Relaxed structures: Al2PAs

One point defect at a time was put into Al2PAs: As vacancy; Al vacancy; P-on-Al antisite. The perfect cell has 32 atoms. Its lattice was held, and the atoms relaxed.

A neutral Al vacancy in Al2PAs (P-4m2), 32-atom cell, spin-polarized, relaxed in PBE (GPAW):
{"group": "Fmm2", "cell": {"a": 15.903, "b": 15.903, "c": 11.242}, "sites": [["Al", "4a", 0, 0, 0.0028], ["Al", "8b", 0.25, 0.25, 0.0046], ["Al", "8c", 0, 0.2497, 0.5046], ["Al", "8d", 0.2447, 0, 0.504], ["Al", "16e", 0.1234, 0.1227, 0.2467], ["Al", "16e", 0.1246, 0.1248, 0.7431], ["As", "8d", 0.1136, 0, 0.3815], ["As", "8d", 0.1274, 0, 0.8739], ["As", "16e", 0.1248, 0.2493, 0.3742], ["P", "8c", 0, 0.1243, 0.1237], ["P", "8c", 0, 0.1277, 0.6257], ["P", "16e", 0.2495, 0.1244, 0.1252]]}

A neutral P-on-Al antisite in Al2PAs (P-4m2), 32-atom cell, relaxed in PBE (GPAW):
{"group": "Fmm2", "cell": {"a": 15.903, "b": 15.903, "c": 11.242}, "sites": [["Al", "4a", 0, 0, 0.0029], ["Al", "8b", 0.25, 0.25, 0.0049], ["Al", "8c", 0, 0.2478, 0.0041], ["Al", "8d", 0.25, 0, 0.0058], ["Al", "16e", 0.1241, 0.126, 0.2449], ["Al", "16e", 0.1252, 0.1258, 0.7451], ["As", "8d", 0.1251, 0, 0.3735], ["As", "8d", 0.1257, 0, 0.8735], ["As", "16e", 0.1252, 0.2499, 0.8755], ["P", "4a", 0, 0, 0.507], ["P", "8c", 0, 0.1236, 0.1241], ["P", "8c", 0, 0.1313, 0.6273], ["P", "16e", 0.2496, 0.125, 0.1254]]}
